Computed properties of NdGeBi (Cmcm)

NdGeBi was modelled from YGeBi (Cmcm) by replacing Y by Nd.

PBEsol: plane-wave DFT (VASP), gave the structure
HSE06: hybrid DFT (our DFT code), relaxed for itself
PBEsol+U+D3(BJ): plane-wave DFT (our DFT code; an effective U of 6 eV on Nd f and 6 eV on Tb f (orthogonalised atomic orbitals)), relaxed for itself

Computing times, on virtual CPUs of a shared AMD EPYC server
Method | k-points | One run
PBEsol (VASP) | 8×8×9 | not given
PBEsol+U+D3(BJ) (our DFT code) | 8×8×9 | 1.7 min on 2 CPUs
r2SCAN (our DFT code) | 8×8×9 | 2.3 min on 2 CPUs
HSE06 (our DFT code) | 7×7×7 | 7.2 min on 16 CPUs
One run is the wall time to compute the 6-atom cell from scratch, at fixed geometry with those k-points, plus any analysis of its bands, orbitals and charges, which differs between methods.

PBEsol: Without U the 4f levels lie too near the Fermi level. HSE06: An open 4f shell can settle in one of several states, which need not be the lowest. PBEsol+U+D3(BJ): An open 4f shell can settle in one of several states, which need not be the lowest. HSE06 tends to make a metal's bands too wide and its moments too large, so a GGA is often nearer to measurement. The density of states is a broadened average over interpolated bands, and can be 20% or more from the value at the Fermi level itself. The spins were started parallel, and another order may lie lower.

Property | PBEsol | HSE06 | PBEsol+U+D3(BJ)
Formation energy (eV/atom) | −0.673 | n/a | n/a
Spin moment per atom (μB) | 1.10 | 1.02 | 1.02
Volume per atom (Å³) | 26.02 | 26.87 | 24.98
Density of states at E_F (states/eV per atom) | 1.79 | 0.31 | 0.34

It has no band gap in PBEsol, and the states at the Fermi level are mainly Nd f. It has none in HSE06 either. The hybrid HSEsol in our DFT code has no result, as its electronic state failed the program's own checks.

At 0 K, the machine-learned potential SevenNet-l3i5 finds no imaginary vibration in a supercell of 12 atoms.

The crystal is orthorhombic (Cmcm). Its primitive cell in extended XYZ format, in Å:
6
Lattice="2.2757 -8.2619 0 2.2757 8.2619 0 0 0 4.1519" pbc="T T T"
Ge 2.276 -0.8 1.038
Ge 2.276 0.8 3.114
Nd 2.276 -6.719 1.038
Nd 2.276 6.719 3.114
Bi 2.276 4.054 1.038
Bi 2.276 -4.054 3.114